Relaxed structures: ZrNi5

In ZrNi5, one Ni atom in 20 (16-fold site) was replaced by Pt or Au. All runs used one cell of 24 atoms, in which the atoms and the lattice relaxed.

ZrNi5 (F-43m), spin-polarized, relaxed in PBEsol (Quantum ESPRESSO):
{"group": "F-43m", "cell": {"a": 6.606}, "sites": [["Ni", "4d", 0.25, 0.25, 0.75], ["Ni", "16e", 0.124, 0.124, 0.376], ["Zr", "4a", 0, 0, 0]]}

Au substituting for Ni (16-fold site) in ZrNi5 (F-43m), 1 in 20, spin-polarized, relaxed in PBEsol (Quantum ESPRESSO):
{"group": "P-43m", "cell": {"a": 6.641}, "sites": [["Au", "1b", 0.5, 0.5, 0.5], ["Ni", "3d", 0, 0, 0.5], ["Ni", "4e", 0.1256, 0.1256, 0.1256], ["Ni", "12i", 0.1227, 0.3724, 0.3724], ["Zr", "4e", 0.246, 0.246, 0.754]]}
